Computed properties of CoRu2Sb (Fm-3m)

This crystal was built from MnRh2Sb (I4/mmm) by replacing Rh by Ru, then replacing Mn by Co.

PBEsol: plane-wave DFT (our DFT code), gave the structure
HSE06: hybrid DFT (our DFT code), relaxed for itself
r2SCAN+SOC: meta-GGA DFT (VASP), at the PBEsol geometry

Computing times, on virtual CPUs of a shared AMD EPYC server
Method | k-points | One run
PBEsol (our DFT code) | 15×15×15 | 63 s on 1 CPU
r2SCAN (our DFT code) | 15×15×15 | 40 s on 1 CPU
r2SCAN+SOC (VASP) | 15×15×15 | not given
r2SCAN-L (VASP) | 15×15×15 | not given
HSE06 (our DFT code) | 12×12×12 | 56 s on 16 CPUs
RPA@PBEsol (VASP) | n/a | not given
One run is the wall time to compute the 4-atom cell from scratch, at fixed geometry with those k-points, plus any analysis of its bands, orbitals and charges, which differs between methods. The RPA's time for a cell covers about twenty starts of its program, on the primitive cell and several k-meshes, which count as one run.

HSE06 tends to make a metal's bands too wide and its moments too large, so a GGA is often nearer to measurement. The density of states is a broadened average over interpolated bands, and can be 20% or more from the value at the Fermi level itself. Bulk CoRu2Sb was computed with parallel spins. At its relaxed geometry under PBEsol, one antiparallel start ends about 35 meV per magnetic atom higher, and no other order was tried. The k-mesh alone changes the proportions of a cell here by 18.8%, so axial ratios and single lattice constants are uncertain by about that much.

The crystal is cubic, Fm-3m (No. 225), with a = 6.103 Å. Its sites are Co 4a (0, 0, 0); Ru 8c (1/4, 1/4, 1/4); Sb 4b (0, 0, 1/2).

Property | PBEsol | HSE06 | r2SCAN+SOC
Formation energy (eV/atom) | 0.130 | −0.279 | n/a
Spin moment per atom (μB) | 0.68 | 0.56 | 0.57
Volume per atom (Å³) | 14.20 | 14.41 | n/a
Bulk modulus (GPa) | 235 | n/a | n/a
Density of states at E_F (states/eV per atom) | 1.05 | 0.27 | 0.88
Shear modulus (GPa) | 86 | n/a | n/a

It has no band gap in PBEsol, and the states at the Fermi level are mainly Co d and Ru d. It has none in HSE06 either. PBEsol+DMFT in the program w2dynamics has no result, as its Monte Carlo chains stayed in different states.

At 0 K, PBEsol finds no imaginary vibration at the zone centre, though the machine-learned potential SevenNet-0 finds it unstable, with imaginary vibration at the zone centre (down to 59i cm⁻¹). In PBEsol it is unstable against its elements. The RPA's numerical error is about 5 meV per atom in a crystal with a clear gap and 15 in one without (40 in a magnetic metal), or at times three times that, so it doesn't resolve smaller differences. Its formation energies count from magnetic elements whose own energies can be 0.1 to 0.2 eV per atom off. In RPA@PBEsol (VASP), at the PBEsol geometry and so with some strain energy, this crystal's formation energy from the elements is 0.026 eV/atom.